YInN2 (P-3m1)

This crystal was derived from YScN2 (P-3m1; itself made from ScN by substitution) by replacing Sc by In.

The geometry is from PBEsol (VASP, 520 eV cutoff) under symmetry constraints. Single-point runs followed with the hybrid HSE06 (VASP). Values from the machine-learned potential PET-OMat-S and r2SCAN (VASP) follow a separate relaxation.

Computing times, on virtual CPUs of a shared server
Method | k-points | One run
PBEsol (VASP) | 9×9×2 | 4.3 min on 1 CPU
r2SCAN (VASP) | 9×9×2 | 2.8 min on 4 CPUs
HSE06 (VASP) | 5×5×1 | 5.7 min on 6 CPUs
PET-OMat-S | n/a | under 1 s on 1 CPU
One run is the wall time to compute the 12-atom cell from scratch, at fixed geometry with those k-points, plus any analysis of its bands, orbitals and charges, which differs between methods.

The HSE06 k-mesh misses a band edge, which was reached by a step of 0.33 eV along the PBEsol bands.

The crystal is trigonal (P-3m1). Its primitive cell in extended XYZ format, in Å:
12
Lattice="3.3808 0 0 -1.6904 2.9279 0 0 0 16.2854" pbc="T T T"
N 0 1.952 14.873
N 0 0 12.117
N 1.69 0.976 9.469
N 0 1.952 6.816
N 0 0 4.168
N 1.69 0.976 1.412
In 0 1.952 10.792
In 0 0 8.143
In 1.69 0.976 5.494
Y 0 0 0
Y 1.69 0.976 13.454
Y 0 1.952 2.831

Y has 6 N at 2.37 to 2.41 Å; In has 6 N at 2.36 Å.

At 0 K, PBEsol finds no imaginary vibration at the zone centre.

Band gap (eV): PBEsol gives 0.74, HSE06 gives 1.81, r2SCAN gives 1.23
Formation energy (eV/atom): PBEsol gives −0.874, PET-OMat-S gives −0.766
Volume per atom (Å³): PBEsol gives 13.43, PET-OMat-S gives 13.89, r2SCAN gives 13.66
Bulk modulus (GPa): PET-OMat-S gives 155
Highest TO phonon at Γ (cm⁻¹): PBEsol gives 577, PET-OMat-S gives 562, r2SCAN gives 596

In PBEsol the gap is indirect; the valence edge is mainly N p; the conduction edge is mainly Y d.